Relaxed structures: Ga2NP

Films of Ga2NP with (11-20) faces were cut to different thicknesses. Each has the bulk's composition, and bare surfaces. Indices refer to the conventional cell of the ordered crystal (P3m1). The in-plane lattice was held at the bulk's, and all atoms relaxed.

The (11-20) surface of Ga2NP (P3m1), 5.3 Å film, relaxed in PBE+D3(BJ) (CP2K):
12
Lattice="5.8709 0 0 0 6.1144 0 0 0 16.5029" pbc="T T F"
P 3.685 5.295 6.071
Ga 2.709 3.281 6.615
N 0.838 3.113 6.708
Ga 5.839 4.799 6.832
Ga 0.287 1.957 8.251
P 3.758 1.971 8.251
Ga 2.794 5.952 8.251
N 0.777 6.058 8.251
Ga 5.839 4.799 9.671
N 0.838 3.113 9.795
Ga 2.709 3.281 9.888
P 3.685 5.295 10.432

The (11-20) surface of Ga2NP (P3m1), 7.0 Å film, relaxed in PBE+D3(BJ) (CP2K):
16
Lattice="5.8709 0 0 0 6.1144 0 0 0 18.2544" pbc="T T F"
P 3.694 5.247 5.933
Ga 2.709 3.343 6.745
N 0.847 3.18 6.911
Ga 5.761 4.82 6.945
Ga 2.764 6.016 8.01
N 0.774 6.074 8.203
Ga 0.266 1.945 8.274
P 3.733 1.985 8.298
Ga 0.266 5.002 9.981
P 3.733 5.042 9.956
N 0.774 3.017 10.052
Ga 2.764 2.959 10.245
N 0.847 0.123 11.343
Ga 5.761 1.762 11.31
Ga 2.709 0.286 11.51
P 3.694 2.19 12.321
